Relaxed structures: Rb2VMnF6

In Rb2VMnF6, one V atom in 4 was replaced by Ti or Zr. All runs used one cell of 40 atoms, in which the atoms and the lattice relaxed.

Rb2VMnF6 (Fm-3m), spin-polarized, relaxed in r2SCAN (VASP):
{"group": "Fm-3m", "cell": {"a": 8.401}, "sites": [["F", "24e", 0, 0, 0.2517], ["Mn", "4a", 0, 0, 0], ["Rb", "8c", 0.25, 0.25, 0.25], ["V", "4b", 0, 0, 0.5]]}

Rb2VMnF6 (Fm-3m), spin-polarized, relaxed in PBEsol (GPAW):
{"group": "Fm-3m", "cell": {"a": 8.371}, "sites": [["F", "24e", 0, 0, 0.2536], ["Mn", "4a", 0, 0, 0], ["Rb", "8c", 0.25, 0.25, 0.25], ["V", "4b", 0, 0, 0.5]]}

Rb2VMnF6 (Fm-3m), spin-polarized, relaxed in N12 (VASP):
{"group": "Fm-3m", "cell": {"a": 8.312}, "sites": [["F", "24e", 0, 0, 0.254], ["Mn", "4a", 0, 0, 0], ["Rb", "8c", 0.25, 0.25, 0.25], ["V", "4b", 0, 0, 0.5]]}

Ti substituting for V in Rb2VMnF6 (Fm-3m), 1 in 4, spin-polarized, relaxed in r2SCAN (VASP):
{"group": "Pm-3m", "cell": {"a": 8.416}, "sites": [["F", "6e", 0, 0, 0.2515], ["F", "6f", 0.25, 0.5, 0.5], ["F", "12h", 0, 0.2479, 0.5], ["Mn", "1a", 0, 0, 0], ["Mn", "3c", 0, 0.5, 0.5], ["Rb", "8g", 0.2491, 0.2491, 0.2491], ["Ti", "1b", 0.5, 0.5, 0.5], ["V", "3d", 0, 0, 0.5]]}

Ti substituting for V in Rb2VMnF6 (Fm-3m), 1 in 4, spin-polarized, relaxed in PBEsol (GPAW):
{"group": "Pm-3m", "cell": {"a": 8.383}, "sites": [["F", "6e", 0, 0, 0.2534], ["F", "6f", 0.2545, 0.5, 0.5], ["F", "12h", 0, 0.2461, 0.5], ["Mn", "1a", 0, 0, 0], ["Mn", "3c", 0, 0.5, 0.5], ["Rb", "8g", 0.2486, 0.2486, 0.2486], ["Ti", "1b", 0.5, 0.5, 0.5], ["V", "3d", 0, 0, 0.5]]}

Ti substituting for V in Rb2VMnF6 (Fm-3m), 1 in 4, spin-polarized, relaxed in N12 (VASP):
{"group": "Pm-3m", "cell": {"a": 8.33}, "sites": [["F", "6e", 0, 0, 0.2538], ["F", "6f", 0.2556, 0.5, 0.5], ["F", "12h", 0, 0.2457, 0.5], ["Mn", "1a", 0, 0, 0], ["Mn", "3c", 0, 0.5, 0.5], ["Rb", "8g", 0.2482, 0.2482, 0.2482], ["Ti", "1b", 0.5, 0.5, 0.5], ["V", "3d", 0, 0, 0.5]]}

Zr substituting for V in Rb2VMnF6 (Fm-3m), 1 in 4, spin-polarized, relaxed in r2SCAN (VASP) (doubtful: two programs disagree under PBEsol):
{"group": "Pm-3m", "cell": {"a": 8.476}, "sites": [["F", "6e", 0, 0, 0.2511], ["F", "6f", 0.2422, 0.5, 0.5], ["F", "12h", 0, 0.2464, 0.5], ["Mn", "1a", 0, 0, 0], ["Mn", "3c", 0, 0.5, 0.5], ["Rb", "8g", 0.2467, 0.2467, 0.2467], ["V", "3d", 0, 0, 0.5], ["Zr", "1b", 0.5, 0.5, 0.5]]}

Zr substituting for V in Rb2VMnF6 (Fm-3m), 1 in 4, spin-polarized, relaxed in PBEsol (GPAW) (doubtful: two programs disagree under PBEsol):
{"group": "Pm-3m", "cell": {"a": 8.447}, "sites": [["F", "6e", 0, 0, 0.2532], ["F", "6f", 0.2495, 0.5, 0.5], ["F", "12h", 0, 0.245, 0.5], ["Mn", "1a", 0, 0, 0], ["Mn", "3c", 0, 0.5, 0.5], ["Rb", "8g", 0.2448, 0.2448, 0.2448], ["V", "3d", 0, 0, 0.5], ["Zr", "1b", 0.5, 0.5, 0.5]]}

Zr substituting for V in Rb2VMnF6 (Fm-3m), 1 in 4, spin-polarized, relaxed in N12 (VASP):
{"group": "Pm-3m", "cell": {"a": 8.403}, "sites": [["F", "6e", 0, 0, 0.2541], ["F", "6f", 0.2513, 0.5, 0.5], ["F", "12h", 0, 0.2447, 0.5], ["Mn", "1a", 0, 0, 0], ["Mn", "3c", 0, 0.5, 0.5], ["Rb", "8g", 0.2434, 0.2434, 0.2434], ["V", "3d", 0, 0, 0.5], ["Zr", "1b", 0.5, 0.5, 0.5]]}
